C6H3I2NTe3 (P-1)

This crystal was built from C6H3I2NO3 (P-1) by replacing O by Te.

Structure relaxed by r2SCAN+D3(BJ) in our DFT code. Also run on that structure: optB88-vdW (VASP). Relaxed separately: rVV10 (our DFT code).

Computing times, on virtual CPUs of a shared AMD EPYC server
Method | k-points | One run
r2SCAN+D3(BJ) (our DFT code) | 4×4×4 | 2.7 min on 2 CPUs
r2SCAN+D3(BJ) (VASP) | 4×4×4 | not given
rVV10 (our DFT code) | 4×4×4 | 2 min on 2 CPUs
optB88-vdW (VASP) | 4×4×4 | not given
r2SCAN (our DFT code) | 4×4×4 | 2 min on 2 CPUs
TASK (VASP) | 4×4×4 | not given
HSE06+D3(BJ) (VASP) | 4×4×4 | not given
One run is the wall time to compute the 30-atom cell from scratch, at fixed geometry with those k-points, plus any analysis of its bands, orbitals and charges, which differs between methods. HSE06+D3(BJ) (VASP) takes its exact exchange from every second k-point along each axis.

An atom moved by 2.3 Å as the cell relaxed, so its bonds may not be those that it was built with. The cell's proportions changed by 91% as it relaxed. Spin-orbit coupling is left out of the properties listed below, though the crystal holds I and Te. The formation energy's elemental references include diamond-cubic C and the I2 molecule. The density of states is a broadened average over interpolated bands, and can be 20% or more from the value at the Fermi level itself.

Triclinic, P-1 (No. 2), with a = 7.525 Å, b = 9.061 Å, c = 9.644 Å, α = 109.2°, β = 99.9°, γ = 101.6°
H 2i (0.245, 0.840, 0.033), 2i (0.244, 0.434, 0.545), 2i (0.223, 0.550, 0.195)
C 2i (0.516, 0.313, 0.092), 2i (0.655, 0.386, 0.231), 2i (0.355, 0.484, 0.649), 2i (0.493, 0.584, 0.342), 2i (0.347, 0.507, 0.206), 2i (0.362, 0.378, 0.088)
N 2i (0.519, 0.284, 0.542)
Te 2i (0.474, 0.875, 0.104), 2i (0.697, 0.128, 0.585), 2i (0.296, 0.157, 0.355)
I 2i (0.894, 0.301, 0.276), 2i (0.129, 0.274, 0.893)

Property | r2SCAN+D3(BJ) | rVV10 | optB88-vdW
Band gap (eV) | 0.04 | 0.00 | 0.00
Formation energy (eV/atom) | 0.259 | 0.218 | n/a
Volume per atom (Å³) | 19.59 | 19.62 | n/a
Density of states within 0.4 eV of E_F (states/eV per atom) | n/a | 0.14 | 0.12

In r2SCAN+D3(BJ) it is unstable against its elements.